Relaxed structures: Hf3ZrO8

In Hf3ZrO8, a fraction x of the Hf atoms was replaced by Ti. Every composition used one cell of 12 atoms with 3 of these sites, and the atoms and the lattice relaxed.

Hf3ZrO8 (I-42m), relaxed in PBEsol+U:
{"group": "I-42m", "cell": {"a": 5.051, "c": 10.337}, "sites": [["Hf", "2b", 0, 0, 0.5], ["Hf", "4d", 0, 0.5, 0.25], ["O", "8i", 0.2492, 0.2492, 0.6005], ["O", "8i", 0.2496, 0.2496, 0.3499], ["Zr", "2a", 0, 0, 0]]}

Hf2TiZrO8 (I-4), relaxed in PBEsol+U:
{"group": "I-4", "cell": {"a": 5.01, "c": 10.356}, "sites": [["Hf", "2b", 0, 0, 0.5], ["Hf", "2c", 0, 0.5, 0.25], ["O", "8g", 0.2088, 0.7102, 0.4054], ["O", "8g", 0.2238, 0.7254, 0.657], ["Ti", "2d", 0, 0.5, 0.75], ["Zr", "2a", 0, 0, 0]]}

HfTi2ZrO8 (I-4), unstable to distortion according to a learned potential, relaxed in PBEsol+U:
{"group": "I-4", "cell": {"a": 4.947, "c": 10.389}, "sites": [["Hf", "2d", 0, 0.5, 0.75], ["O", "8g", 0.188, 0.2661, 0.5882], ["O", "8g", 0.19, 0.7653, 0.1624], ["Ti", "2b", 0, 0, 0.5], ["Ti", "2c", 0, 0.5, 0.25], ["Zr", "2a", 0, 0, 0]]}

Ti3ZrO8 (I-42m), unstable to distortion according to a learned potential, relaxed in r2SCAN (doubtful):
{"group": "I-42m", "cell": {"a": 4.85, "c": 10.472}, "sites": [["O", "8i", 0.22, 0.22, 0.8299], ["O", "8i", 0.2301, 0.2301, 0.5884], ["Ti", "2b", 0, 0, 0.5], ["Ti", "4d", 0, 0.5, 0.25], ["Zr", "2a", 0, 0, 0]]}

Ti3ZrO8 (I-42m), unstable to distortion according to a learned potential, relaxed in PBEsol+U:
{"group": "I-42m", "cell": {"a": 4.853, "c": 10.346}, "sites": [["O", "8i", 0.2211, 0.2211, 0.833], ["O", "8i", 0.2306, 0.2306, 0.591], ["Ti", "2b", 0, 0, 0.5], ["Ti", "4d", 0, 0.5, 0.25], ["Zr", "2a", 0, 0, 0]]}
